Computed properties of Fe2SnGe (Fm-3m)

This crystal was built from Fe2AlGe (Fm-3m) by replacing Al by Sn.

How was it computed?
PBEsol: plane-wave DFT (VASP), gave the structure
HSE06: hybrid DFT (VASP), at the PBEsol geometry
SevenNet-0: machine-learned potential, relaxed for itself

Computing times, on virtual CPUs of a shared AMD EPYC server
Method | k-points | One run
PBEsol (VASP) | 11×11×11 | not given
mBEEF (VASP) | 11×11×11 | not given
r2SCAN (GPAW) | 11×11×11 | 43 s on 4 CPUs
HSE06 (VASP) | 10×10×10 | not given
RPA@PBEsol (VASP) | n/a | not given
SevenNet-0 | n/a | under 1 s on 1 CPU
PBEsol+DMFT (w2dynamics) | 18×18×18 | not given
One run is the wall time to compute the 4-atom cell from scratch, at fixed geometry with those k-points, plus any analysis of its bands, orbitals and charges, which differs between methods. HSE06 (VASP) takes its exact exchange from every second k-point along each axis. The RPA's time for a cell covers about twenty starts of its program, on the primitive cell and several k-meshes, which count as one run. DMFT's k-points and times are for primitive cells, which can have fewer atoms, and one run covers its bands and all the iterations of its loop.

The properties listed below are for a state with no moment on Fe. HSE06 tends to make a metal's bands too wide and its moments too large, so a GGA is often nearer to measurement. The density of states is a broadened average over interpolated bands, and can be 20% or more from the value at the Fermi level itself.

What does the calculation predict?
Formation energy (eV/atom): PBEsol gives 0.108, SevenNet-0 gives 0.130
Volume per atom (Å³): PBEsol gives 13.24, SevenNet-0 gives 14.13
Density of states at E_F (states/eV per atom): PBEsol gives 0.60, HSE06 gives 0.16
Highest phonon at Γ (cm⁻¹): PBEsol gives 222, SevenNet-0 gives 173

It has no band gap in PBEsol, and the states at the Fermi level are mainly Fe d. It has none in HSE06 either. r2SCAN in the program GPAW disagrees on the formation energy, giving 0.543 eV/atom. mBEEF in the program VASP disagrees on the formation energy, giving 0.281 eV/atom. LDA in the program GPAW has no result, as it didn't converge within the allowed steps. The hybrid HSE06 in our DFT code has no result, as its electronic state failed the program's own checks. Dynamical mean-field theory (PBEsol+DMFT in w2dynamics; U = 6.6 eV and J = 0.82 eV on Fe d) describes the paramagnet at 600 K. Such results depend on U and J. The paramagnet is a Fermi liquid. It has a mass enhancement of 1.6 and no large unscreened d moment.

What is known of its stability?
At 0 K, PBEsol finds no imaginary vibration at the zone centre, though SevenNet-0 finds a vibration that is very soft or unstable. In PBEsol it is unstable against its elements. The RPA's numerical error is about 5 meV per atom in a crystal with a clear gap and 15 in one without (40 in a magnetic metal), or at times three times that, so it doesn't resolve smaller differences. Its formation energies count from magnetic elements whose own energies can be 0.1 to 0.2 eV per atom off. In RPA@PBEsol (VASP), at the PBEsol geometry and so with some strain energy, this crystal's formation energy from the elements is 0.260 eV/atom.

Where are the atoms?
The crystal is cubic (Fm-3m). Its primitive cell in extended XYZ format, in Å:
4
Lattice="0 2.9808 2.9808 2.9808 0 2.9808 2.9808 2.9808 0" pbc="T T T"
Sn 0 0 0
Fe 1.49 1.49 1.49
Fe 4.471 4.471 4.471
Ge 2.981 2.981 2.981